Crystal record: Cs2PuBrCl5 (Cm)

Cs2PuBrCl5 was derived from Cs2PuCl6 (P-3m1) by replacing 16.7% of the Cl by Br in an ordered pattern.

Our DFT code relaxed the cell in PBEsol, with our DFT code's soft PAW datasets, plane waves to 420 eV, Gaussian smearing of 0.02 eV. That geometry also served for the hybrid HSE06 (VASP).

Computing times, on virtual CPUs of a shared AMD EPYC server
Method | k-points | One run
PBEsol (our DFT code) | 4×4×4 | 1.7 min on 2 CPUs
TM (VASP) | 4×4×4 | not given
r2SCAN (VASP) | 4×4×4 | not given
HSE06 (VASP) | 2×2×2 | not given
HSE06+SOC (VASP) | 2×2×2 | not given
One run is the wall time to compute the 9-atom cell from scratch, at fixed geometry with those k-points, plus any analysis of its bands, orbitals and charges, which differs between methods.

The formation energy's elemental references include the Br2 molecule. In compounds of U, Np and Pu the orbital moment opposes the spin and is usually the larger, so a spin moment doesn't compare with a measured moment. Spin-orbit coupling is strong in a 5f shell, and a method leaves it out unless its name or settings say otherwise. Spin-orbit coupling splits 5f bands by about 1 eV, so the gaps, masses and densities of states of a method without it are rough. Energies that count from Pu use its fcc form with parallel spins, and not the stable α phase. PBEsol: Without a Hubbard U, the 5f levels lie too near the Fermi level, and PBEsol's volumes for magnetic 5f compounds are typically 4 to 5% below the measured ones. HSE06: A partly filled 5f shell can settle in one of several states, which need not be the lowest, nor the same in every cell. Bulk Cs2PuBrCl5 was computed with parallel spins. At its relaxed geometry under PBEsol, the lower of two antiparallel starts ends within 15 meV per magnetic atom, so the true order is left open.

Monoclinic, Cm (No. 8), with a = 12.915 Å, b = 7.412 Å, c = 6.091 Å, β = 90.8°
Br 2a (0.8281, 0, 0.244)
Cl 2a (0.1681, 0, 0.766), 4b (0.0836, 0.249, 0.235), 4b (0.4182, 0.249, 0.763)
Cs 2a (0.6627, 0, 0.741), 2a (0.3349, 0, 0.260)
Pu 2a (0.0027, 0, 0.995)

At 0 K, PBEsol finds no imaginary vibration at the zone centre.

Method | Band gap (eV) | Formation energy (eV/atom) | Spin moment per atom (μB) | Volume per atom (Å³)
PBEsol | 0.32 | −1.970 | 0.44 | 32.39
HSE06 | 2.82 | n/a | 0.44 | n/a

In PBEsol the valence edge is mainly Pu f; the conduction edge is mainly Pu f. The machine-learned potential PET-OMat-S disagrees on the volume per atom, giving 36.33 Å³. r2SCAN in our DFT code has no result, as its electronic state failed the program's own checks.